Relaxed structures from a DFT study of interstitial B in WS2 (P63/mmc)

They can include metastable forms and reference structures, such as a clean host or a free molecule. Learned potentials proposed many of the starting structures, and made any amorphous part.

A periodic cell (BS76W38, charge -1), relaxed in r2SCAN+rVV10:
115
Lattice="-11.0967 -8.2372 0 -12.6819 5.4914 0 -6.341 0 -12.4942" pbc="T T T"
S -17.44 -4.555 -10.978
S -15.845 -7.319 -10.926
S -23.789 -4.568 -10.891
S -20.642 -4.571 -10.937
S -14.24 -4.574 -10.935
S -25.358 -1.83 -10.899
S -22.205 -1.819 -10.903
S -19.037 -1.782 -10.944
S -15.844 -1.784 -10.94
S -12.674 -1.818 -10.897
S -9.515 -1.824 -10.894
S -23.772 0.923 -10.894
S -20.615 0.937 -10.898
S -17.438 0.944 -10.904
S -14.264 0.937 -10.897
S -11.107 0.919 -10.898
S -7.935 0.918 -10.925
S -19.026 3.668 -10.903
S -15.847 3.671 -10.896
W -17.44 -6.382 -9.39
W -14.27 -6.395 -9.357
W -19.042 -3.628 -9.423
W -15.84 -3.63 -9.42
W -20.614 -0.899 -9.351
W -17.441 -0.898 -9.367
W -9.512 1.844 -9.359
W -17.439 4.588 -9.35
W -25.366 -3.652 -9.329
W -22.198 -3.651 -9.345
W -12.681 -3.653 -9.345
W -23.781 -0.906 -9.334
W -14.266 -0.899 -9.349
W -11.096 -0.906 -9.332
W -7.927 -0.903 -9.347
W -22.194 1.842 -9.329
W -19.025 1.843 -9.338
W -15.853 1.844 -9.335
W -12.682 1.842 -9.33
S -17.442 -4.491 -7.924
S -15.864 -7.299 -7.81
S -20.585 -4.556 -7.81
S -14.293 -4.557 -7.809
S -11.104 -4.566 -7.772
S -25.376 -1.813 -7.776
S -22.189 -1.822 -7.781
S -19.023 -1.83 -7.816
S -15.858 -1.83 -7.815
S -12.688 -1.823 -7.779
S -9.505 -1.814 -7.77
S -20.606 0.922 -7.774
S -17.44 0.916 -7.783
S -14.269 0.922 -7.773
S -11.085 0.932 -7.776
S -7.917 0.942 -7.809
S -19.023 3.679 -7.78
S -15.862 3.675 -7.773
S -12.677 3.674 -7.769
S -17.428 -5.774 -5.544
S -11.116 -6.405 -4.601
S -22.2 -3.664 -4.602
S -12.677 -3.659 -4.602
S -19.066 -3.624 -4.599
S -15.808 -3.627 -4.6
S -9.502 -3.645 -4.592
S -20.615 -0.904 -4.605
S -17.437 -0.911 -4.6
S -14.255 -0.904 -4.606
S -11.073 -0.904 -4.58
S -15.859 1.843 -4.588
S -12.669 1.835 -4.594
S -19.02 1.852 -4.57
S -14.287 4.581 -4.577
S -14.328 -6.436 -4.543
S -7.903 -0.882 -4.52
S -4.77 -0.886 -4.522
S -9.449 1.803 -4.543
B -6.336 1.504 -4.141
W -17.438 -4.621 -3.12
W -12.685 -7.314 -3.015
W -20.617 -4.577 -3.035
W -14.257 -4.578 -3.036
W -11.093 -4.572 -3.041
W -7.928 -4.58 -3.03
W -22.199 -1.824 -3.047
W -19.035 -1.82 -3.039
W -15.839 -1.819 -3.04
W -12.675 -1.822 -3.04
W -9.505 -1.837 -3.003
W -6.337 -1.845 -2.968
W -17.435 0.908 -3.027
W -14.264 0.918 -3.039
W -11.093 0.927 -3.015
W -15.853 3.651 -3
W -12.686 3.667 -3.034
W -7.956 0.876 -2.881
W -4.722 0.869 -2.881
S -11.086 -6.399 -1.478
S -18.999 -3.676 -1.514
S -15.876 -3.675 -1.516
S -9.517 -3.677 -1.467
S -6.34 -3.699 -1.451
S -22.197 -3.647 -1.481
S -12.677 -3.649 -1.482
S -20.616 -0.922 -1.478
S -17.436 -0.93 -1.476
S -14.26 -0.913 -1.481
S -11.105 -0.911 -1.465
S -15.844 1.809 -1.464
S -12.693 1.839 -1.473
S -14.256 4.58 -1.461
S -14.214 -6.363 -1.415
S -7.934 -0.983 -1.384
S -4.742 -0.986 -1.381
S -9.563 1.876 -1.414
S -6.339 1.863 -1.4

A periodic cell (BS76W38, charge -3), relaxed in r2SCAN+rVV10:
115
Lattice="-11.0967 -8.2372 0 -12.6819 5.4914 0 -6.341 0 -12.4942" pbc="T T T"
S -15.832 -7.336 -10.95
S -17.437 -4.561 -10.952
S -23.777 -4.583 -10.871
S -20.623 -4.572 -10.907
S -14.248 -4.572 -10.91
S -9.528 -1.851 -10.892
S -25.336 -1.841 -10.892
S -22.192 -1.827 -10.87
S -19.029 -1.808 -10.896
S -15.846 -1.81 -10.893
S -12.684 -1.832 -10.873
S -23.771 0.909 -10.872
S -20.612 0.91 -10.874
S -17.431 0.913 -10.876
S -14.266 0.91 -10.865
S -11.117 0.903 -10.889
S -7.94 0.901 -10.949
S -19.022 3.639 -10.908
S -15.832 3.64 -10.891
W -17.436 -6.411 -9.398
W -14.263 -6.42 -9.368
W -19.017 -3.656 -9.371
W -15.856 -3.659 -9.37
W -7.933 -0.918 -9.367
W -9.511 1.817 -9.366
W -17.428 4.574 -9.369
W -25.36 -3.667 -9.318
W -22.193 -3.663 -9.319
W -12.677 -3.664 -9.32
W -23.774 -0.917 -9.309
W -20.607 -0.914 -9.312
W -17.437 -0.917 -9.322
W -14.266 -0.921 -9.309
W -11.099 -0.922 -9.319
W -22.191 1.824 -9.31
W -19.022 1.823 -9.321
W -15.851 1.826 -9.309
W -12.681 1.826 -9.308
S -15.846 -7.328 -7.842
S -20.582 -4.592 -7.786
S -17.439 -4.571 -7.846
S -14.29 -4.594 -7.787
S -19.018 -1.851 -7.765
S -15.857 -1.855 -7.765
S -25.379 -1.828 -7.764
S -9.497 -1.822 -7.763
S -17.44 0.91 -7.751
S -11.076 0.915 -7.762
S -7.927 0.91 -7.839
S -19.021 3.683 -7.786
S -15.866 3.671 -7.764
S -11.099 -4.578 -7.746
S -22.188 -1.837 -7.748
S -12.679 -1.838 -7.748
S -20.602 0.917 -7.747
S -14.266 0.91 -7.742
S -12.677 3.66 -7.748
S -17.419 -6.404 -5.805
S -11.12 -6.397 -4.591
S -22.171 -3.669 -4.573
S -12.708 -3.661 -4.573
S -9.5 -3.63 -4.591
S -20.593 -0.925 -4.589
S -17.438 -0.936 -4.568
S -14.275 -0.924 -4.588
S -11.07 -0.891 -4.57
S -12.664 1.841 -4.589
S -19.018 1.869 -4.57
S -15.864 1.854 -4.588
S -14.293 4.601 -4.569
S -14.355 -6.411 -4.5
S -18.966 -3.721 -4.499
S -15.908 -3.722 -4.502
S -7.891 -0.818 -4.501
S -4.785 -0.824 -4.503
S -9.424 1.827 -4.501
B -6.338 1.836 -4.074
W -12.69 -7.3 -2.998
W -20.609 -4.567 -2.967
W -14.268 -4.564 -2.967
W -11.091 -4.561 -3.034
W -7.925 -4.574 -3.033
W -22.199 -1.818 -3.034
W -19.027 -1.834 -2.996
W -15.845 -1.833 -2.997
W -12.674 -1.816 -3.027
W -9.495 -1.817 -2.998
W -6.338 -1.817 -2.966
W -17.437 0.916 -3.025
W -14.267 0.924 -3.039
W -11.089 0.937 -2.998
W -15.866 3.669 -2.998
W -12.689 3.674 -3.027
W -17.434 -4.573 -2.847
W -7.921 0.929 -2.847
W -4.76 0.923 -2.848
S -11.086 -6.385 -1.468
S -9.506 -3.665 -1.468
S -6.342 -3.682 -1.456
S -22.222 -3.634 -1.458
S -12.653 -3.634 -1.456
S -20.623 -0.902 -1.467
S -17.436 -0.904 -1.455
S -14.252 -0.893 -1.467
S -11.098 -0.905 -1.457
S -15.848 1.821 -1.467
S -12.699 1.845 -1.469
S -14.266 4.583 -1.457
S -14.214 -6.372 -1.377
S -19.072 -3.617 -1.377
S -15.804 -3.613 -1.375
S -7.932 -0.964 -1.375
S -4.746 -0.97 -1.374
S -9.57 1.865 -1.375
S -6.34 1.839 -1.268

A periodic cell (BS76W38, charge -2, atomic moments summing to 0.8 μB), relaxed in r2SCAN+rVV10:
115
Lattice="-11.0967 -8.2372 0 -12.6819 5.4914 0 -6.341 0 -12.4942" pbc="T T T"
S -17.44 -4.56 -10.959
S -15.838 -7.332 -10.948
S -23.781 -4.58 -10.881
S -20.632 -4.573 -10.92
S -14.247 -4.574 -10.923
S -25.347 -1.838 -10.897
S -22.199 -1.828 -10.884
S -19.034 -1.803 -10.915
S -15.847 -1.803 -10.913
S -12.684 -1.83 -10.886
S -9.531 -1.847 -10.902
S -23.777 0.911 -10.884
S -20.617 0.914 -10.889
S -17.435 0.918 -10.892
S -14.266 0.916 -10.881
S -11.115 0.907 -10.895
S -7.942 0.905 -10.946
S -19.026 3.641 -10.92
S -15.835 3.646 -10.901
W -17.439 -6.407 -9.402
W -14.267 -6.411 -9.368
W -15.847 -3.65 -9.39
W -19.033 -3.649 -9.39
W -7.935 -0.922 -9.374
W -9.514 1.827 -9.366
W -17.432 4.569 -9.376
W -25.364 -3.664 -9.327
W -22.196 -3.662 -9.329
W -12.683 -3.663 -9.332
W -23.78 -0.916 -9.321
W -20.612 -0.912 -9.329
W -17.44 -0.915 -9.341
W -14.268 -0.914 -9.326
W -11.099 -0.919 -9.328
W -22.196 1.828 -9.324
W -19.025 1.826 -9.336
W -15.853 1.829 -9.325
W -12.683 1.83 -9.319
S -17.441 -4.544 -7.878
S -15.853 -7.333 -7.845
S -20.587 -4.582 -7.794
S -14.292 -4.583 -7.795
S -11.103 -4.575 -7.76
S -25.382 -1.826 -7.773
S -22.191 -1.833 -7.761
S -19.022 -1.846 -7.787
S -15.859 -1.847 -7.786
S -12.684 -1.835 -7.763
S -9.501 -1.823 -7.774
S -20.606 0.917 -7.763
S -17.442 0.91 -7.769
S -14.269 0.913 -7.756
S -11.081 0.918 -7.772
S -7.926 0.906 -7.842
S -19.024 3.675 -7.796
S -15.868 3.669 -7.775
S -12.68 3.663 -7.759
S -17.426 -6.217 -5.772
S -11.117 -6.403 -4.58
S -22.176 -3.67 -4.567
S -12.702 -3.664 -4.567
S -9.503 -3.638 -4.58
S -20.597 -0.923 -4.581
S -17.438 -0.931 -4.563
S -14.273 -0.923 -4.58
S -11.075 -0.898 -4.563
S -15.863 1.849 -4.577
S -12.666 1.836 -4.578
S -19.02 1.862 -4.562
S -14.288 4.593 -4.562
S -14.343 -6.415 -4.503
S -18.988 -3.701 -4.511
S -15.887 -3.702 -4.512
S -7.9 -0.836 -4.494
S -4.779 -0.839 -4.496
S -9.436 1.823 -4.503
B -6.339 1.759 -4.084
W -12.689 -7.307 -2.992
W -20.609 -4.574 -2.97
W -14.266 -4.573 -2.971
W -11.093 -4.566 -3.024
W -7.925 -4.576 -3.022
W -22.197 -1.822 -3.025
W -19.028 -1.832 -2.993
W -15.846 -1.831 -2.993
W -12.677 -1.82 -3.018
W -9.502 -1.824 -2.991
W -6.339 -1.826 -2.962
W -17.438 0.914 -3.015
W -14.268 0.92 -3.027
W -11.091 0.93 -2.993
W -15.86 3.664 -2.99
W -12.687 3.67 -3.017
W -17.438 -4.589 -2.892
W -7.937 0.927 -2.848
W -4.745 0.922 -2.848
S -11.086 -6.392 -1.461
S -9.509 -3.669 -1.458
S -22.214 -3.64 -1.451
S -12.66 -3.641 -1.451
S -20.62 -0.907 -1.459
S -14.256 -0.9 -1.458
S -15.848 1.819 -1.457
S -12.698 1.84 -1.459
S -14.212 -6.374 -1.374
S -6.342 -3.685 -1.446
S -19.051 -3.631 -1.392
S -15.825 -3.63 -1.393
S -7.933 -0.966 -1.376
S -4.746 -0.97 -1.374
S -17.436 -0.908 -1.448
S -11.102 -0.91 -1.448
S -9.57 1.863 -1.372
S -14.263 4.579 -1.448
S -6.341 1.84 -1.286

A periodic cell (BS76W38, atomic moments summing to 0.8 μB), relaxed in r2SCAN+rVV10:
115
Lattice="-11.0967 -8.2372 0 -12.6819 5.4914 0 -6.341 0 -12.4942" pbc="T T T"
S -17.44 -4.552 -10.981
S -15.846 -7.318 -10.922
S -23.791 -4.566 -10.89
S -20.645 -4.57 -10.939
S -14.236 -4.572 -10.937
S -25.358 -1.828 -10.899
S -22.206 -1.816 -10.903
S -19.039 -1.778 -10.946
S -15.843 -1.779 -10.943
S -12.672 -1.816 -10.897
S -9.513 -1.822 -10.889
S -23.77 0.925 -10.893
S -20.615 0.94 -10.897
S -17.44 0.947 -10.903
S -14.266 0.94 -10.896
S -11.108 0.921 -10.897
S -7.936 0.918 -10.921
S -19.026 3.671 -10.899
S -15.851 3.674 -10.892
W -17.44 -6.378 -9.391
W -14.268 -6.392 -9.358
W -19.045 -3.624 -9.427
W -15.835 -3.625 -9.425
W -20.615 -0.896 -9.351
W -17.441 -0.897 -9.369
W -9.515 1.848 -9.359
W -12.68 -3.65 -9.345
W -25.368 -3.649 -9.327
W -22.2 -3.648 -9.345
W -23.782 -0.904 -9.334
W -14.265 -0.896 -9.349
W -11.095 -0.903 -9.33
W -7.925 -0.901 -9.341
W -22.194 1.844 -9.327
W -19.026 1.845 -9.334
W -15.854 1.845 -9.332
W -12.684 1.844 -9.329
W -17.442 4.59 -9.343
S -17.441 -4.481 -7.935
S -15.863 -7.291 -7.808
S -20.588 -4.552 -7.812
S -14.292 -4.553 -7.811
S -11.104 -4.564 -7.771
S -25.376 -1.81 -7.776
S -22.19 -1.82 -7.78
S -19.024 -1.828 -7.818
S -15.857 -1.828 -7.817
S -12.688 -1.821 -7.779
S -9.506 -1.812 -7.768
S -20.607 0.921 -7.772
S -17.44 0.915 -7.782
S -14.27 0.923 -7.772
S -11.086 0.935 -7.776
S -7.919 0.949 -7.808
S -19.023 3.679 -7.774
S -15.863 3.677 -7.77
S -12.679 3.676 -7.769
S -17.436 -5.747 -5.513
S -11.11 -6.409 -4.598
S -22.202 -3.666 -4.602
S -12.676 -3.663 -4.601
S -19.078 -3.622 -4.604
S -15.798 -3.623 -4.604
S -9.506 -3.649 -4.59
S -20.615 -0.901 -4.603
S -17.439 -0.902 -4.609
S -14.258 -0.904 -4.604
S -11.081 -0.91 -4.582
S -15.857 1.844 -4.588
S -12.672 1.832 -4.594
S -19.022 1.854 -4.571
S -14.281 4.577 -4.578
S -14.312 -6.441 -4.546
S -7.907 -0.896 -4.531
S -4.772 -0.898 -4.531
S -9.468 1.798 -4.545
B -6.338 1.492 -4.181
W -17.438 -4.616 -3.121
W -12.68 -7.32 -3.015
W -20.617 -4.579 -3.037
W -14.259 -4.581 -3.037
W -11.095 -4.577 -3.038
W -7.929 -4.577 -3.029
W -22.196 -1.83 -3.044
W -19.025 -1.816 -3.043
W -15.851 -1.815 -3.044
W -12.679 -1.829 -3.039
W -9.511 -1.839 -3.006
W -6.34 -1.84 -2.97
W -17.435 0.912 -3.029
W -14.266 0.918 -3.037
W -11.099 0.919 -3.015
W -15.852 3.653 -3.002
W -12.683 3.662 -3.032
W -7.95 0.861 -2.897
W -4.731 0.86 -2.896
S -11.084 -6.404 -1.475
S -22.194 -3.653 -1.477
S -18.997 -3.676 -1.519
S -15.878 -3.675 -1.52
S -12.68 -3.656 -1.479
S -9.519 -3.677 -1.465
S -6.34 -3.695 -1.451
S -20.61 -0.923 -1.479
S -17.438 -0.925 -1.475
S -14.267 -0.917 -1.482
S -11.11 -0.915 -1.465
S -15.845 1.812 -1.463
S -12.692 1.835 -1.47
S -14.254 4.576 -1.459
S -14.223 -6.377 -1.422
S -7.94 -0.975 -1.386
S -4.74 -0.976 -1.383
S -9.554 1.861 -1.422
S -6.341 1.856 -1.412

A periodic cell (BS76W38, charge +2, atomic moments summing to 0.8 μB), relaxed in r2SCAN+rVV10:
115
Lattice="-11.0967 -8.2372 0 -12.6819 5.4914 0 -6.341 0 -12.4942" pbc="T T T"
B -26.949 -0.915 -11.55
S -15.855 -7.322 -11.047
S -23.791 -4.581 -10.956
S -20.626 -4.566 -10.958
S -17.469 -4.555 -10.974
S -14.267 -4.573 -11.045
S -25.362 -1.831 -11.045
S -22.198 -1.817 -10.956
S -19.032 -1.823 -10.957
S -15.859 -1.839 -10.956
S -12.669 -1.838 -10.957
S -9.493 -1.817 -10.958
S -23.747 0.935 -10.972
S -20.598 0.923 -10.957
S -17.437 0.907 -10.957
S -14.265 0.896 -10.958
S -11.096 0.916 -10.959
S -7.923 0.932 -10.957
S -15.85 3.625 -10.973
S -19.009 3.662 -10.956
W -17.43 -6.37 -9.403
W -25.397 -3.671 -9.403
W -22.212 -3.651 -9.4
W -19.038 -3.653 -9.397
W -15.878 -3.683 -9.402
W -12.657 -3.683 -9.403
W -23.788 -0.882 -9.403
W -20.611 -0.906 -9.396
W -17.443 -0.92 -9.395
W -14.266 -0.936 -9.4
W -11.087 -0.914 -9.398
W -7.909 -0.902 -9.4
W -22.181 1.841 -9.397
W -19.015 1.831 -9.396
W -15.851 1.815 -9.397
W -12.686 1.823 -9.398
W -9.516 1.839 -9.399
W -17.404 4.569 -9.403
W -14.266 -6.405 -9.298
S -15.866 -7.328 -7.82
S -20.626 -4.567 -7.837
S -17.447 -4.569 -7.83
S -14.266 -4.556 -7.819
S -11.088 -4.569 -7.83
S -25.348 -1.839 -7.818
S -22.208 -1.815 -7.841
S -19.031 -1.826 -7.832
S -15.857 -1.849 -7.841
S -12.67 -1.846 -7.843
S -9.494 -1.817 -7.837
S -20.601 0.923 -7.832
S -17.436 0.909 -7.832
S -14.264 0.897 -7.838
S -11.096 0.916 -7.837
S -7.915 0.936 -7.844
S -19.002 3.67 -7.842
S -15.851 3.651 -7.83
S -12.702 3.661 -7.844
S -17.436 -6.404 -4.71
S -14.265 -6.406 -4.709
S -11.095 -6.406 -4.709
S -22.193 -3.658 -4.711
S -19.02 -3.658 -4.71
S -15.851 -3.659 -4.71
S -12.679 -3.66 -4.711
S -9.509 -3.657 -4.71
S -20.606 -0.913 -4.706
S -17.436 -0.914 -4.709
S -14.266 -0.914 -4.713
S -11.095 -0.913 -4.713
S -7.925 -0.913 -4.711
S -4.755 -0.913 -4.71
S -19.022 1.834 -4.709
S -15.853 1.833 -4.711
S -12.682 1.833 -4.713
S -9.509 1.834 -4.712
S -14.266 4.578 -4.71
W -20.606 -4.574 -3.151
W -14.265 -4.574 -3.15
W -12.68 -1.827 -3.152
W -9.51 -1.825 -3.15
W -14.265 0.917 -3.153
W -11.095 0.918 -3.153
W -7.924 0.919 -3.151
W -15.851 3.664 -3.15
W -12.681 3.662 -3.15
W -12.681 -7.32 -3.148
W -17.434 -4.575 -3.149
W -11.094 -4.573 -3.15
W -7.924 -4.565 -3.15
W -22.197 -1.832 -3.15
W -19.014 -1.832 -3.15
W -15.848 -1.828 -3.15
W -6.339 -1.826 -3.149
W -17.435 0.918 -3.15
W -4.753 0.918 -3.15
S -14.267 -6.405 -1.589
S -11.101 -6.403 -1.587
S -22.193 -3.666 -1.589
S -19.02 -3.666 -1.588
S -15.848 -3.66 -1.59
S -12.681 -3.657 -1.592
S -9.515 -3.653 -1.588
S -6.335 -3.654 -1.588
S -20.606 -0.913 -1.61
S -17.429 -0.912 -1.588
S -14.264 -0.913 -1.592
S -11.097 -0.911 -1.592
S -7.926 -0.91 -1.591
S -4.754 -0.912 -1.59
S -15.85 1.832 -1.592
S -12.682 1.83 -1.592
S -9.511 1.832 -1.593
S -6.339 1.831 -1.59
S -14.268 4.576 -1.59

A periodic cell (BS36W18, charge +1), relaxed in r2SCAN+rVV10:
55
Lattice="9.5115 0 0 4.7557 8.2372 0 0 0 12.4942" pbc="T T T"
S 1.579 0.918 1.546
S 4.75 0.916 1.548
S 7.922 0.917 1.545
S 3.17 3.664 1.548
S 6.336 3.663 1.545
S 9.509 3.664 1.543
S 4.75 6.404 1.548
S 7.925 6.409 1.546
S 11.092 6.41 1.541
W 3.161 1.829 3.105
W 6.33 1.829 3.103
W 9.501 1.83 3.103
W 4.749 4.573 3.108
W 7.916 4.576 3.102
W 11.093 4.578 3.099
W 6.332 7.317 3.104
W 9.503 7.319 3.106
W 12.673 7.314 3.102
S 7.915 0.907 4.649
S 9.514 3.678 4.646
S 1.578 0.914 4.659
S 4.75 0.917 4.665
S 3.166 3.663 4.665
S 6.34 3.662 4.666
S 4.753 6.407 4.667
S 7.921 6.409 4.664
S 11.093 6.408 4.664
S 9.066 2.095 7.342
S 3.063 1.844 7.779
S 6.235 1.823 7.818
S 4.72 4.577 7.829
S 7.848 4.644 7.834
S 11.073 4.616 7.796
S 12.674 7.314 7.809
S 6.349 7.312 7.939
S 9.46 7.305 7.855
B 1.101 1.786 8.038
W 7.91 0.938 9.309
W 9.47 3.658 9.309
W 4.715 0.905 9.41
W 6.304 3.65 9.385
W 3.143 3.665 9.388
W 4.729 6.394 9.407
W 11.087 6.413 9.377
W 7.919 6.373 9.463
W 1.745 0.786 9.656
S 6.349 1.797 10.921
S 9.486 1.81 10.901
S 11.046 4.556 10.914
S 12.656 7.357 10.921
S 7.925 4.495 10.954
S 4.718 4.553 10.951
S 9.533 7.31 10.98
S 3.261 1.895 11.058
S 6.294 7.149 11.09

A periodic cell (BS36W18, charge +3), relaxed in HSE06:
55
Lattice="9.5115 0 0 4.7557 8.2372 0 0 0 12.4942" pbc="T T T"
B 12.712 7.344 0.602
S 1.637 0.95 1.443
S 7.951 0.942 1.364
S 4.764 0.953 1.441
S 3.203 3.657 1.44
S 4.785 6.422 1.369
S 11.133 6.431 1.378
S 6.365 3.68 1.452
S 9.547 3.679 1.463
S 7.955 6.435 1.465
W 3.195 1.847 3.006
W 6.344 1.829 2.988
W 9.556 1.826 2.985
W 4.753 4.582 2.99
W 7.949 4.591 2.999
W 11.153 4.586 2.988
W 12.71 7.341 3.034
W 6.356 7.367 2.986
W 9.547 7.369 2.987
S 7.956 0.939 4.542
S 6.358 3.674 4.543
S 9.555 3.674 4.537
S 4.787 6.426 4.542
S 7.956 6.444 4.536
S 11.129 6.428 4.543
S 1.607 0.932 4.562
S 4.792 0.934 4.566
S 3.201 3.687 4.567
S 3.198 1.843 7.907
S 6.384 1.837 7.922
S 9.519 1.833 7.921
S 4.785 4.605 7.923
S 7.951 4.586 7.905
S 11.123 4.607 7.925
S 6.349 7.321 7.922
S 9.556 7.323 7.925
S 12.709 7.333 7.996
W 1.613 0.93 9.455
W 4.792 0.931 9.459
W 7.955 0.954 9.511
W 3.203 3.68 9.46
W 6.375 3.678 9.461
W 9.542 3.677 9.46
W 4.804 6.409 9.512
W 7.958 6.422 9.46
W 11.114 6.414 9.514
S 3.197 1.841 10.994
S 6.344 1.861 11.021
S 9.561 1.86 11.014
S 4.787 4.556 11.021
S 7.953 4.587 11.005
S 11.119 4.558 11.015
S 6.395 7.344 11.013
S 9.511 7.343 11.014
S 12.713 7.338 11.107

A periodic cell (BS36W18, charge +2, net moment 1 μB), relaxed in HSE06:
55
Lattice="9.5115 0 0 4.7557 8.2372 0 0 0 12.4942" pbc="T T T"
B 3.174 1.835 0.913
S 1.591 0.918 1.47
S 4.755 0.912 1.464
S 7.927 0.927 1.549
S 3.167 3.667 1.462
S 6.362 3.674 1.524
S 9.493 3.672 1.522
S 4.766 6.404 1.547
S 7.926 6.387 1.521
S 11.086 6.403 1.539
W 6.327 1.855 3.082
W 9.518 1.857 3.086
W 11.071 4.55 3.087
W 4.772 4.551 3.081
W 7.924 4.574 3.088
W 6.37 7.311 3.087
W 9.475 7.31 3.088
W 12.675 7.316 3.079
W 3.172 1.835 3.183
S 7.926 0.923 4.624
S 6.339 3.66 4.648
S 4.764 6.402 4.625
S 11.083 6.399 4.628
S 1.57 0.906 4.66
S 4.776 0.904 4.661
S 3.171 3.688 4.661
S 9.511 3.661 4.653
S 7.926 6.406 4.655
S 6.338 1.826 7.848
S 9.514 1.827 7.849
S 4.753 4.574 7.847
S 7.926 4.575 7.846
S 11.098 4.576 7.848
S 6.34 7.323 7.848
S 9.512 7.322 7.848
S 12.68 7.319 7.846
S 3.169 1.829 7.857
W 1.584 0.915 9.402
W 4.765 0.913 9.401
W 7.931 0.916 9.395
W 3.173 3.671 9.399
W 6.345 3.664 9.393
W 9.517 3.664 9.394
W 4.758 6.41 9.395
W 7.931 6.41 9.394
W 11.102 6.411 9.397
S 3.172 1.831 10.931
S 6.348 1.832 10.942
S 9.503 1.832 10.943
S 4.761 4.579 10.943
S 7.926 4.574 10.937
S 11.09 4.579 10.945
S 6.339 7.312 10.943
S 9.511 7.312 10.945
S 12.681 7.32 10.943

A periodic cell (BS36W18, charge +1), relaxed in HSE06:
55
Lattice="9.5115 0 0 4.7557 8.2372 0 0 0 12.4942" pbc="T T T"
S 1.574 0.922 1.528
S 4.744 0.92 1.527
S 7.917 0.919 1.526
S 3.167 3.667 1.527
S 6.331 3.668 1.525
S 9.504 3.668 1.527
S 4.748 6.409 1.528
S 7.916 6.415 1.527
S 11.088 6.413 1.521
W 3.155 1.832 3.075
W 6.322 1.833 3.07
W 9.497 1.831 3.073
W 4.744 4.577 3.077
W 7.909 4.581 3.07
W 11.09 4.582 3.068
W 6.326 7.324 3.075
W 9.498 7.322 3.073
W 12.668 7.315 3.069
S 1.575 0.922 4.623
S 4.745 0.921 4.62
S 7.906 0.907 4.604
S 3.163 3.667 4.622
S 6.333 3.666 4.622
S 9.51 3.684 4.602
S 4.748 6.411 4.624
S 7.917 6.415 4.621
S 11.089 6.412 4.62
S 8.851 2.229 7.163
S 6.177 1.86 7.829
S 4.706 4.595 7.826
S 11.085 4.584 7.796
S 7.809 4.7 7.823
S 12.66 7.326 7.797
S 3.141 1.814 7.897
S 6.335 7.342 7.884
S 9.465 7.344 7.854
B 9.993 1.535 8.125
W 7.893 0.98 9.269
W 9.445 3.67 9.268
W 4.735 0.928 9.433
W 3.146 3.678 9.385
W 6.29 3.691 9.376
W 4.731 6.422 9.381
W 7.904 6.423 9.428
W 11.077 6.418 9.35
W 1.68 0.852 9.556
S 6.367 1.848 10.913
S 9.45 1.862 10.882
S 7.92 4.545 10.909
S 4.715 4.597 10.934
S 11.019 4.565 10.869
S 12.649 7.384 10.866
S 3.22 1.904 11.023
S 6.295 7.224 11.024
S 9.528 7.304 10.956

A periodic cell (BS36W18, net moment 1 μB), relaxed in HSE06:
55
Lattice="9.5115 0 0 4.7557 8.2372 0 0 0 12.4942" pbc="T T T"
S 1.586 0.911 1.503
S 4.755 0.907 1.511
S 7.925 0.908 1.503
S 3.188 3.645 1.492
S 6.324 3.643 1.492
S 9.511 3.663 1.469
S 4.756 6.397 1.51
S 7.92 6.422 1.489
S 11.103 6.42 1.49
W 9.505 1.831 3.035
W 7.905 4.583 3.007
W 11.108 4.581 3.008
W 9.507 7.309 3.049
W 3.164 1.82 3.053
W 6.337 1.818 3.053
W 4.752 4.562 3.052
W 6.334 7.316 3.051
W 12.68 7.313 3.052
S 9.509 3.723 4.494
S 1.578 0.917 4.596
S 4.755 0.904 4.602
S 7.932 0.913 4.596
S 3.162 3.659 4.592
S 6.352 3.658 4.591
S 4.757 6.396 4.602
S 7.921 6.396 4.589
S 11.101 6.393 4.59
S 9.521 2.517 6.958
S 3.139 1.792 7.945
S 6.366 1.792 7.946
S 4.755 4.574 7.914
S 7.862 4.621 7.893
S 11.154 4.617 7.899
S 6.324 7.337 7.942
S 9.511 7.325 7.921
S 12.699 7.34 7.949
B 9.519 1.499 8.275
W 9.514 3.621 9.349
W 4.757 0.91 9.484
W 3.179 3.647 9.451
W 6.341 3.646 9.451
W 4.763 6.393 9.491
W 7.928 6.406 9.47
W 11.103 6.408 9.469
W 1.609 0.857 9.562
W 7.913 0.866 9.562
S 3.193 1.845 11.044
S 6.314 1.844 11.044
S 9.514 1.847 11.034
S 4.757 4.547 11.006
S 7.96 4.534 10.956
S 11.061 4.533 10.957
S 9.511 7.303 11.018
S 6.349 7.255 11.064
S 12.675 7.261 11.062

A periodic cell (BS36W18, charge -1), relaxed in HSE06:
55
Lattice="9.5115 0 0 4.7557 8.2372 0 0 0 12.4942" pbc="T T T"
S 1.586 0.912 1.5
S 4.754 0.909 1.51
S 7.925 0.91 1.5
S 3.187 3.646 1.493
S 6.327 3.644 1.493
S 9.511 3.663 1.469
S 4.756 6.396 1.508
S 7.921 6.42 1.488
S 11.1 6.419 1.487
W 9.505 1.832 3.036
W 7.91 4.582 3.01
W 11.105 4.581 3.009
W 6.335 7.316 3.048
W 9.506 7.31 3.048
W 12.678 7.313 3.047
W 3.162 1.82 3.054
W 6.338 1.817 3.053
W 4.753 4.562 3.051
S 9.511 3.719 4.505
S 1.576 0.913 4.595
S 4.755 0.905 4.603
S 7.932 0.909 4.593
S 3.16 3.66 4.594
S 6.354 3.657 4.593
S 4.756 6.398 4.6
S 7.921 6.397 4.589
S 11.1 6.394 4.589
S 9.516 2.481 6.914
S 3.126 1.795 7.944
S 6.377 1.79 7.944
S 4.757 4.573 7.913
S 7.875 4.617 7.894
S 11.147 4.625 7.898
S 9.509 7.32 7.93
S 12.696 7.351 7.948
S 6.326 7.347 7.951
B 9.516 1.501 8.306
W 9.518 3.614 9.341
W 6.345 3.642 9.449
W 3.179 3.651 9.447
W 4.755 0.916 9.484
W 4.759 6.396 9.487
W 7.918 6.4 9.473
W 11.112 6.407 9.474
W 1.615 0.865 9.572
W 7.905 0.873 9.573
S 3.2 1.859 11.046
S 6.303 1.852 11.048
S 9.514 1.851 11.037
S 4.759 4.55 10.999
S 7.962 4.529 10.953
S 11.063 4.533 10.955
S 9.509 7.303 11.012
S 6.344 7.245 11.062
S 12.682 7.255 11.066
